Co3Cu4Ga (P3m1)

This crystal was built from Co3Cu4Al (P3m1; itself made from Cu by substitution) by replacing Al by Ga.

How was it computed?
The geometry is from PBEsol (VASP, 500 eV cutoff) under symmetry constraints. Values from the machine-learned potential SevenNet-0 follow a separate relaxation.

Computing times, on virtual CPUs of a shared server
Method | k-points | One run
PBEsol (VASP) | 18×18×3 | 3.1 min on 12 CPUs
SevenNet-0 | n/a | under 1 s on 1 CPU
One run is the wall time to compute the 8-atom cell from scratch, at fixed geometry with those k-points, plus any analysis of its bands, orbitals and charges, which differs between methods.

The density of states is a broadened average over interpolated bands, and can be 20% or more from the value at the Fermi level itself. The spins were started parallel, and another order may lie lower.

Where are the atoms?
The crystal is trigonal (P3m1). Its primitive cell in POSCAR format:
Co3Cu4Ga
1.0
2.5304 0 0
-1.2652 2.1914 0
0 0 16.5004
Ga Co Cu
1 3 4
Direct
0 0 0.2514
0 0 0.9956
0 0 0.5087
0.3333 0.6667 0.6225
0.3333 0.6667 0.1194
0.6667 0.3333 0.3832
0 0 0.7469
0.6667 0.3333 0.8723

What does the calculation predict?
Property | PBEsol | SevenNet-0
Formation energy (eV/atom) | 0.100 | 0.082
Spin moment per atom (μB) | 0.59 | n/a
Volume per atom (Å³) | 11.44 | 12.06
Bulk modulus (GPa) | n/a | 140
Density of states at E_F (states/eV per atom) | 0.62 | n/a

It has no band gap in PBEsol, and the states at the Fermi level are mainly Co d.

What is known of its stability?
At 0 K, SevenNet-0 finds no imaginary vibration at the zone centre. In PBEsol it is unstable against its elements.